Relaxed structures: Fe

Biaxial strain was applied to pure Fe in the (001) plane. Positive strain is tensile. The atoms and the rest of the lattice relaxed, so that the only stress is the imposed one.

Fe (Im-3m), -1.6% biaxial strain in the (001) plane, spin-polarized, relaxed in LDA (VASP):
{"group": "I4/mmm", "cell": {"a": 2.707, "c": 2.804}, "sites": [["Fe", "2a", 0, 0, 0]]}

Fe (Im-3m), -0.8% biaxial strain in the (001) plane, spin-polarized, relaxed in LDA (VASP):
{"group": "I4/mmm", "cell": {"a": 2.729, "c": 2.777}, "sites": [["Fe", "2a", 0, 0, 0]]}

Fe (Im-3m), +0.8% biaxial strain in the (001) plane, spin-polarized, relaxed in LDA (VASP):
{"group": "I4/mmm", "cell": {"a": 2.773, "c": 2.728}, "sites": [["Fe", "2a", 0, 0, 0]]}

Fe (Im-3m), +1.6% biaxial strain in the (001) plane, spin-polarized, relaxed in LDA (VASP):
{"group": "I4/mmm", "cell": {"a": 2.795, "c": 2.706}, "sites": [["Fe", "2a", 0, 0, 0]]}

Fe (Im-3m), +1.6% biaxial strain in the (001) plane, other dimensions held, spin-polarized, relaxed in LDA (VASP):
{"group": "I4/mmm", "cell": {"a": 2.795, "c": 2.751}, "sites": [["Fe", "2a", 0, 0, 0]]}
